Relaxed structures: MgAu5Cu4

Films of MgAu5Cu4 were cut with (110) or (101) faces. Each has the bulk's composition, and bare surfaces. Indices refer to the conventional cell of the ordered crystal (P4/mmm). On the cubic axes of the simpler crystal in which Mg and Cu aren't told apart, (110) is of the type {110} and (101) is of the type {510}. The in-plane lattice was held at the bulk's, and all atoms relaxed.

The (110) surface of MgAu5Cu4 (P4/mmm), 9.0 Å film, relaxed in r2SCAN:
40
Lattice="14.7072 0 0 0 4.5268 0 0 0 19.7399" pbc="T T F"
Au 1.608 0 6.438
Au 4.505 0 6.379
Au 7.354 0 6.353
Au 10.203 0 6.379
Au 13.099 0 6.438
Mg 0 2.263 6.399
Cu 3.137 2.263 6.664
Cu 5.924 2.263 6.664
Cu 8.784 2.263 6.664
Cu 11.57 2.263 6.664
Mg 0 0 8.642
Cu 3.087 0 8.59
Cu 5.937 0 8.556
Cu 8.77 0 8.556
Cu 11.62 0 8.59
Au 1.596 2.263 8.842
Au 13.111 2.263 8.842
Au 4.505 2.263 8.92
Au 7.354 2.263 8.91
Au 10.202 2.263 8.92
Au 4.505 0 10.82
Au 7.354 0 10.83
Au 10.202 0 10.82
Au 1.596 0 10.898
Au 13.111 0 10.898
Mg 0 2.263 11.098
Cu 3.087 2.263 11.15
Cu 11.62 2.263 11.15
Cu 5.937 2.263 11.184
Cu 8.77 2.263 11.184
Cu 3.137 0 13.076
Cu 5.924 0 13.076
Cu 8.784 0 13.076
Cu 11.57 0 13.076
Mg 0 0 13.341
Au 1.608 2.263 13.302
Au 13.099 2.263 13.302
Au 4.505 2.263 13.361
Au 7.354 2.263 13.387
Au 10.203 2.263 13.361

The (110) surface of MgAu5Cu4 (P4/mmm), 9.0 Å film, relaxed in PBEsol:
40
Lattice="14.6284 0 0 0 4.493 0 0 0 19.7399" pbc="T T F"
Au 4.485 0 6.432
Au 7.314 0 6.407
Au 10.143 0 6.432
Mg 0 2.247 6.382
Au 1.619 0 6.475
Au 13.009 0 6.475
Cu 3.121 2.247 6.661
Cu 5.896 2.247 6.664
Cu 8.732 2.247 6.664
Cu 11.507 2.247 6.661
Cu 3.067 0 8.631
Cu 5.906 0 8.598
Cu 8.722 0 8.598
Cu 11.562 0 8.631
Mg 0 0 8.657
Au 1.592 2.247 8.831
Au 13.037 2.247 8.831
Au 4.481 2.247 8.904
Au 7.314 2.247 8.898
Au 10.147 2.247 8.904
Au 4.481 0 10.835
Au 7.314 0 10.842
Au 10.147 0 10.835
Au 1.592 0 10.909
Au 13.037 0 10.909
Mg 0 2.247 11.083
Cu 3.067 2.247 11.109
Cu 5.906 2.247 11.142
Cu 8.722 2.247 11.142
Cu 11.562 2.247 11.109
Cu 3.121 0 13.078
Cu 5.896 0 13.075
Cu 8.732 0 13.075
Cu 11.507 0 13.078
Au 1.619 2.247 13.265
Au 4.485 2.247 13.308
Au 7.314 2.247 13.333
Au 10.143 2.247 13.308
Au 13.009 2.247 13.265
Mg 0 0 13.358

The (101) surface of MgAu5Cu4 (P4/mmm), 12.4 Å film, relaxed in r2SCAN:
40
Lattice="15.0515 0 0 0 3.2009 0 0 0 24.8178" pbc="T T F"
Au 1.331 1.6 6.605
Cu 8.605 0 6.862
Au 4.08 1.6 7.181
Cu 11.203 0 7.334
Mg 14.383 0 7.452
Au 6.765 1.6 7.703
Cu 2.391 0 8.407
Au 9.609 1.6 8.561
Au 12.626 1.6 8.783
Cu 5.072 0 9.022
Cu 7.771 0 9.629
Au 0.528 1.6 9.585
Cu 10.862 0 10.218
Au 3.311 1.6 10.323
Mg 13.704 0 10.792
Au 6.103 1.6 10.91
Au 9.02 1.6 11.404
Cu 1.586 0 11.511
Au 11.842 1.6 12.071
Cu 4.361 0 12.159
Cu 7.3 0 12.659
Au 14.87 1.6 12.746
Cu 10.074 0 13.307
Au 2.64 1.6 13.414
Au 5.558 1.6 13.908
Mg 13.008 0 14.026
Au 8.35 1.6 14.494
Cu 0.799 0 14.6
Cu 3.89 0 15.189
Au 11.133 1.6 15.233
Cu 6.589 0 15.795
Au 14.086 1.6 16.035
Au 2.052 1.6 16.257
Cu 9.27 0 16.411
Au 4.896 1.6 17.115
Mg 12.329 0 17.366
Cu 0.458 0 17.484
Au 7.58 1.6 17.637
Cu 3.056 0 17.955
Au 10.329 1.6 18.212

The (101) surface of MgAu5Cu4 (P4/mmm), 12.4 Å film, relaxed in PBEsol:
40
Lattice="14.9695 0 0 0 3.177 0 0 0 24.8178" pbc="T T F"
Au 1.347 1.589 6.646
Cu 8.55 0 6.898
Au 4.068 1.589 7.231
Cu 11.123 0 7.331
Mg 14.283 0 7.443
Au 6.731 1.589 7.778
Cu 2.376 0 8.441
Au 9.557 1.589 8.598
Au 12.527 1.589 8.802
Cu 5.038 0 9.069
Au 0.514 1.589 9.566
Cu 7.741 0 9.675
Cu 10.806 0 10.244
Au 3.286 1.589 10.342
Mg 13.623 0 10.786
Au 6.071 1.589 10.932
Au 8.986 1.589 11.429
Cu 1.555 0 11.491
Au 11.782 1.589 12.091
Cu 4.332 0 12.156
Cu 7.265 0 12.662
Au 14.785 1.589 12.727
Cu 10.042 0 13.327
Au 2.611 1.589 13.388
Au 5.526 1.589 13.886
Mg 12.943 0 14.032
Au 8.311 1.589 14.476
Cu 0.791 0 14.574
Cu 3.856 0 15.143
Au 11.083 1.589 15.252
Cu 6.559 0 15.749
Au 14.04 1.589 16.016
Au 2.04 1.589 16.22
Cu 9.221 0 16.377
Au 4.866 1.589 17.04
Mg 12.284 0 17.375
Cu 0.474 0 17.487
Au 7.529 1.589 17.586
Cu 3.047 0 17.92
Au 10.25 1.589 18.172
